Relaxed structures: MnSnO3

Biaxial strain was applied to MnSnO3 in the (0001) plane. Positive strain is tensile. The atoms and the rest of the lattice relaxed, so that the only stress is the imposed one.

MnSnO3 (R-3), -3% biaxial strain in the (0001) plane, spin-polarized, relaxed in PBE (VASP):
{"group": "R-3", "cell": {"a": 5.256, "c": 15.107}, "sites": [["Mn", "6c", 0, 0, 0.3576], ["O", "18f", 0.0094, 0.3078, 0.7534], ["Sn", "6c", 0, 0, 0.1517]]}

MnSnO3 (R-3), -1.5% biaxial strain in the (0001) plane, spin-polarized, relaxed in PBE (VASP):
{"group": "R-3", "cell": {"a": 5.338, "c": 14.877}, "sites": [["Mn", "6c", 0, 0, 0.3599], ["O", "18f", 0.0113, 0.3079, 0.7533], ["Sn", "6c", 0, 0, 0.1513]]}

MnSnO3 (R-3), +1.5% biaxial strain in the (0001) plane, spin-polarized, relaxed in PBE (VASP):
{"group": "R-3", "cell": {"a": 5.5, "c": 14.433}, "sites": [["Mn", "6c", 0, 0, 0.3645], ["O", "18f", 0.0134, 0.7053, 0.7529], ["Sn", "6c", 0, 0, 0.1504]]}

MnSnO3 (R-3), +3% biaxial strain in the (0001) plane, spin-polarized, relaxed in PBE (VASP):
{"group": "R-3", "cell": {"a": 5.582, "c": 14.221}, "sites": [["Mn", "6c", 0, 0, 0.3667], ["O", "18f", 0.0138, 0.3082, 0.7528], ["Sn", "6c", 0, 0, 0.1501]]}

MnSnO3 (R-3), +3% biaxial strain in the (0001) plane, other dimensions held, spin-polarized, relaxed in PBE (VASP):
{"group": "R-3", "cell": {"a": 5.582, "c": 14.653}, "sites": [["Mn", "6c", 0, 0, 0.3661], ["O", "18f", 0.0143, 0.3093, 0.754], ["Sn", "6c", 0, 0, 0.1517]]}
